Crystal record: FeTaO4 (Cmcm)

This crystal was derived from FeVO4 (Cmcm) by replacing V by Ta.

Method
The geometry is from r2SCAN (VASP, 520 eV cutoff) under symmetry constraints. Single-point runs followed with the hybrid HSE06 (VASP). Values from PBE (VASP) and the machine-learned potential PET-OMat-S follow a separate relaxation.

Computing times, on virtual CPUs of a shared server
Method | k-points | One run
r2SCAN (VASP) | 5×5×4 | not given
r2SCAN (GPAW) | 5×5×4 | 8.7 min on 8 CPUs
PBE (VASP) | 5×5×4 | not given
SCAN (VASP) | 5×5×4 | not given
HSE06 (VASP) | 3×3×2 | not given
PET-OMat-S | n/a | under 1 s on 1 CPU
One run is the wall time to compute the 12-atom cell from scratch, at fixed geometry with those k-points, plus any analysis of its bands, orbitals and charges, which differs between methods.

The HSE06 k-mesh misses a band edge, which was reached by a step of 0.12 eV along the r2SCAN bands. The spins were started parallel, and another order may lie lower. A review of the runs doubts the band gap from HSE06 (VASP), as the step to a band edge, which was taken from another method's bands, may not hold here.

Structure
The crystal is orthorhombic, Cmcm (No. 63), with a = 5.813 Å, b = 8.670 Å, c = 6.187 Å. Its sites are O 8g (0.265, 0.018, 1/4), 8f (0, 0.276, 0.017); Ta 4c (0, 0.148, 1/4); Fe 4b (0, 1/2, 0). Ta has 4 O at 1.82 to 1.91 Å; Fe has 6 O at 1.95 to 2.07 Å.

Properties
Property | Method and value
Band gap (eV) | r2SCAN gives 0.93, HSE06 gives 2.86, PBE gives 0.03
Formation energy (eV/atom) | r2SCAN gives −2.326, PBE gives −1.996
Spin moment per atom (μB) | r2SCAN gives 0.83, HSE06 gives 0.83, PBE gives 0.83
Volume per atom (Å³) | r2SCAN gives 12.99, PBE gives 13.57, PET-OMat-S gives 13.47
Bulk modulus (GPa) | PET-OMat-S gives 83
Harmonic-mean electron mass (m_e) | r2SCAN gives 1.588

In r2SCAN the valence edge is mainly O p and Fe d; the conduction edge is mainly Fe d.

Experiment
A sample of this composition has been made, with a cell that fits P42/mnm (quoted by Hiroi, 2015).

Stability
At 0 K, PET-OMat-S finds no imaginary vibration in a supercell of 48 atoms.